Relaxed structures: CdHfO3

In CdHfO3, a fraction x of the Cd atoms was replaced by Mg. Every composition used one cell of 10 atoms with 2 of these sites, and the atoms and the lattice relaxed.

CdHfO3 (Cmcm), relaxed in r2SCAN (our DFT code):
{"group": "Cmcm", "cell": {"a": 3.133, "b": 10.169, "c": 7.692}, "sites": [["Cd", "4c", 0, 0.254, 0.75], ["Hf", "4a", 0, 0, 0], ["O", "4c", 0, 0.0827, 0.25], ["O", "8f", 0, 0.3729, 0.0653]]}

CdHfO3 (Cmcm), relaxed in PBEsol (our DFT code):
{"group": "Cmcm", "cell": {"a": 3.126, "b": 10.102, "c": 7.688}, "sites": [["Cd", "4c", 0, 0.2534, 0.75], ["Hf", "4a", 0, 0, 0], ["O", "4c", 0, 0.0833, 0.25], ["O", "8f", 0, 0.3729, 0.0664]]}

CdHfO3 (Cmcm), relaxed in BEEF-vdW (VASP):
{"group": "Cmcm", "cell": {"a": 3.165, "b": 10.348, "c": 7.774}, "sites": [["Cd", "4c", 0, 0.2554, 0.75], ["Hf", "4a", 0, 0, 0], ["O", "4c", 0, 0.0799, 0.25], ["O", "8f", 0, 0.3748, 0.0635]]}

CdHfO3 (Cmcm), relaxed in r2SCAN+D3(BJ) (our DFT code):
{"group": "Cmcm", "cell": {"a": 3.126, "b": 10.123, "c": 7.671}, "sites": [["Cd", "4c", 0, 0.2537, 0.75], ["Hf", "4a", 0, 0, 0], ["O", "4c", 0, 0.0826, 0.25], ["O", "8f", 0, 0.3723, 0.0653]]}

CdHfO3 (Cmcm), relaxed in LDA (SIESTA):
{"group": "Cmcm", "cell": {"a": 3.098, "b": 9.989, "c": 7.596}, "sites": [["Cd", "4c", 0, 0.2532, 0.75], ["Hf", "4a", 0, 0, 0], ["O", "4c", 0, 0.0817, 0.25], ["O", "8f", 0, 0.372, 0.0653]]}

MgCdHf2O6 (Amm2), unstable to distortion according to a learned potential, relaxed in PBEsol (our DFT code):
{"group": "Amm2", "cell": {"a": 7.614, "b": 3.082, "c": 9.875}, "sites": [["Cd", "2a", 0, 0, 0.7494], ["Hf", "4c", 0.2554, 0, 0.002], ["Mg", "2b", 0.5, 0, 0.2639], ["O", "2a", 0, 0, 0.0806], ["O", "2b", 0.5, 0, 0.9018], ["O", "4c", 0.1901, 0, 0.3693], ["O", "4c", 0.3283, 0, 0.6308]]}

MgCdHf2O6 (Amm2), unstable to distortion according to a learned potential, relaxed in BEEF-vdW (VASP):
{"group": "Amm2", "cell": {"a": 7.691, "b": 3.116, "c": 10.048}, "sites": [["Cd", "2a", 0, 0, 0.7482], ["Hf", "4c", 0.256, 0, 0.0021], ["Mg", "2b", 0.5, 0, 0.2664], ["O", "2a", 0, 0, 0.0772], ["O", "2b", 0.5, 0, 0.9024], ["O", "4c", 0.1932, 0, 0.371], ["O", "4c", 0.3268, 0, 0.6297]]}

MgCdHf2O6 (Amm2), unstable to distortion according to a learned potential, relaxed in r2SCAN+D3(BJ) (our DFT code):
{"group": "Amm2", "cell": {"a": 7.599, "b": 3.08, "c": 9.88}, "sites": [["Cd", "2a", 0, 0, 0.7493], ["Hf", "4c", 0.2555, 0, 0.0019], ["Mg", "2b", 0.5, 0, 0.2642], ["O", "2a", 0, 0, 0.08], ["O", "2b", 0.5, 0, 0.9014], ["O", "4c", 0.1904, 0, 0.3692], ["O", "4c", 0.3276, 0, 0.6315]]}

MgCdHf2O6 (Amm2), unstable to distortion according to a learned potential, relaxed in LDA (SIESTA):
{"group": "Amm2", "cell": {"a": 7.526, "b": 3.054, "c": 9.763}, "sites": [["Cd", "2a", 0, 0, 0.7498], ["Hf", "4c", 0.2557, 0, 0.0021], ["Mg", "2b", 0.5, 0, 0.2633], ["O", "2a", 0, 0, 0.0789], ["O", "2b", 0.5, 0, 0.9032], ["O", "4c", 0.1915, 0, 0.3685], ["O", "4c", 0.3283, 0, 0.6317]]}

MgHfO3 (Cmcm), unstable to distortion according to a learned potential, relaxed in r2SCAN (our DFT code):
{"group": "Cmcm", "cell": {"a": 3.026, "b": 9.707, "c": 7.532}, "sites": [["Hf", "4a", 0, 0, 0], ["Mg", "4c", 0, 0.2579, 0.75], ["O", "4c", 0, 0.0987, 0.25], ["O", "8f", 0, 0.3667, 0.0756]]}

MgHfO3 (Cmcm), unstable to distortion according to a learned potential, relaxed in PBEsol (our DFT code):
{"group": "Cmcm", "cell": {"a": 3.023, "b": 9.681, "c": 7.518}, "sites": [["Hf", "4a", 0, 0, 0], ["Mg", "4c", 0, 0.2577, 0.75], ["O", "4c", 0, 0.0983, 0.25], ["O", "8f", 0, 0.3665, 0.0757]]}

MgHfO3 (Cmcm), unstable to distortion according to a learned potential, relaxed in r2SCAN+D3(BJ) (our DFT code):
{"group": "Cmcm", "cell": {"a": 3.017, "b": 9.665, "c": 7.509}, "sites": [["Hf", "4a", 0, 0, 0], ["Mg", "4c", 0, 0.2574, 0.75], ["O", "4c", 0, 0.0988, 0.25], ["O", "8f", 0, 0.3661, 0.0758]]}

MgHfO3 (Cmcm), unstable to distortion according to a learned potential, relaxed in LDA (SIESTA):
{"group": "Cmcm", "cell": {"a": 2.998, "b": 9.581, "c": 7.424}, "sites": [["Hf", "4a", 0, 0, 0], ["Mg", "4c", 0, 0.2577, 0.75], ["O", "4c", 0, 0.097, 0.25], ["O", "8f", 0, 0.3659, 0.0752]]}
